Relaxed structures: TaAl

In TaAl, every Ta atom was replaced by Ti, Nb or Mo. Each began in the structure of TaAl, and the atoms and the lattice relaxed within its symmetry.

TaAl (P63/mmc), relaxed in LDA (GPAW):
{"group": "P6_3/mmc", "cell": {"a": 2.889, "c": 9.113}, "sites": [["Al", "2c", "1/3", "2/3", 0.25], ["Ta", "2a", 0, 0, 0]]}

TaAl (P63/mmc), relaxed in MS-B86bl (VASP):
{"group": "P6_3/mmc", "cell": {"a": 2.919, "c": 9.232}, "sites": [["Al", "2c", "1/3", "2/3", 0.25], ["Ta", "2a", 0, 0, 0]]}

TaAl (P63/mmc), relaxed in MS2 (VASP):
{"group": "P6_3/mmc", "cell": {"a": 2.912, "c": 9.17}, "sites": [["Al", "2c", "1/3", "2/3", 0.25], ["Ta", "2a", 0, 0, 0]]}

TiAl (P63/mmc), relaxed in r2SCAN (VASP):
{"group": "P6_3/mmc", "cell": {"a": 2.883, "c": 9.213}, "sites": [["Al", "2c", "1/3", "2/3", 0.25], ["Ti", "2a", 0, 0, 0]]}

TiAl (P63/mmc), relaxed in LDA (GPAW):
{"group": "P6_3/mmc", "cell": {"a": 2.82, "c": 9.156}, "sites": [["Al", "2c", "1/3", "2/3", 0.25], ["Ti", "2a", 0, 0, 0]]}

TiAl (P63/mmc), relaxed in MS-B86bl (VASP):
{"group": "P6_3/mmc", "cell": {"a": 2.905, "c": 9.209}, "sites": [["Al", "2c", "1/3", "2/3", 0.25], ["Ti", "2a", 0, 0, 0]]}

TiAl (P63/mmc), relaxed in MS2 (VASP):
{"group": "P6_3/mmc", "cell": {"a": 2.896, "c": 9.144}, "sites": [["Al", "2c", "1/3", "2/3", 0.25], ["Ti", "2a", 0, 0, 0]]}

NbAl (P63/mmc), relaxed in r2SCAN (VASP):
{"group": "P6_3/mmc", "cell": {"a": 2.93, "c": 9.257}, "sites": [["Al", "2c", "1/3", "2/3", 0.25], ["Nb", "2a", 0, 0, 0]]}

NbAl (P63/mmc), relaxed in PBEsol (VASP):
{"group": "P6_3/mmc", "cell": {"a": 2.916, "c": 9.197}, "sites": [["Al", "2c", "1/3", "2/3", 0.25], ["Nb", "2a", 0, 0, 0]]}

NbAl (P63/mmc), relaxed in LDA (GPAW):
{"group": "P6_3/mmc", "cell": {"a": 2.894, "c": 9.133}, "sites": [["Al", "2c", "1/3", "2/3", 0.25], ["Nb", "2a", 0, 0, 0]]}

NbAl (P63/mmc), relaxed in MS-B86bl (VASP):
{"group": "P6_3/mmc", "cell": {"a": 2.936, "c": 9.258}, "sites": [["Al", "2c", "1/3", "2/3", 0.25], ["Nb", "2a", 0, 0, 0]]}

NbAl (P63/mmc), relaxed in MS2 (VASP):
{"group": "P6_3/mmc", "cell": {"a": 2.942, "c": 9.213}, "sites": [["Al", "2c", "1/3", "2/3", 0.25], ["Nb", "2a", 0, 0, 0]]}

MoAl (P63/mmc), unstable to distortion according to a learned potential, relaxed in r2SCAN (VASP):
{"group": "P6_3/mmc", "cell": {"a": 2.832, "c": 8.875}, "sites": [["Al", "2c", "1/3", "2/3", 0.25], ["Mo", "2a", 0, 0, 0]]}

MoAl (P63/mmc), unstable to distortion according to a learned potential, relaxed in PBEsol (VASP):
{"group": "P6_3/mmc", "cell": {"a": 2.824, "c": 8.822}, "sites": [["Al", "2c", "1/3", "2/3", 0.25], ["Mo", "2a", 0, 0, 0]]}

MoAl (P63/mmc), unstable to distortion according to a learned potential, relaxed in LDA (GPAW):
{"group": "P6_3/mmc", "cell": {"a": 2.804, "c": 8.75}, "sites": [["Al", "2c", "1/3", "2/3", 0.25], ["Mo", "2a", 0, 0, 0]]}

MoAl (P63/mmc), unstable to distortion according to a learned potential, relaxed in MS-B86bl (VASP):
{"group": "P6_3/mmc", "cell": {"a": 2.837, "c": 8.882}, "sites": [["Al", "2c", "1/3", "2/3", 0.25], ["Mo", "2a", 0, 0, 0]]}

MoAl (P63/mmc), unstable to distortion according to a learned potential, relaxed in MS2 (VASP):
{"group": "P6_3/mmc", "cell": {"a": 2.83, "c": 8.859}, "sites": [["Al", "2c", "1/3", "2/3", 0.25], ["Mo", "2a", 0, 0, 0]]}

MoAl (P63/mmc), held on the lattice of TaAl, relaxed in r2SCAN (VASP):
{"group": "P6_3/mmc", "cell": {"a": 2.923, "c": 9.221}, "sites": [["Al", "2c", "1/3", "2/3", 0.25], ["Mo", "2a", 0, 0, 0]]}

MoAl (P63/mmc), held on the lattice of TaAl, relaxed in PBEsol (VASP):
{"group": "P6_3/mmc", "cell": {"a": 2.911, "c": 9.184}, "sites": [["Al", "2c", "1/3", "2/3", 0.25], ["Mo", "2a", 0, 0, 0]]}

MoAl (P63/mmc), held on the lattice of TaAl, relaxed in LDA (GPAW):
{"group": "P6_3/mmc", "cell": {"a": 2.889, "c": 9.112}, "sites": [["Al", "2c", "1/3", "2/3", 0.25], ["Mo", "2a", 0, 0, 0]]}

MoAl (P63/mmc), held on the lattice of TaAl, relaxed in MS-B86bl (VASP):
{"group": "P6_3/mmc", "cell": {"a": 2.919, "c": 9.232}, "sites": [["Al", "2c", "1/3", "2/3", 0.25], ["Mo", "2a", 0, 0, 0]]}

MoAl (P63/mmc), held on the lattice of TaAl, relaxed in MS2 (VASP):
{"group": "P6_3/mmc", "cell": {"a": 2.912, "c": 9.17}, "sites": [["Al", "2c", "1/3", "2/3", 0.25], ["Mo", "2a", 0, 0, 0]]}
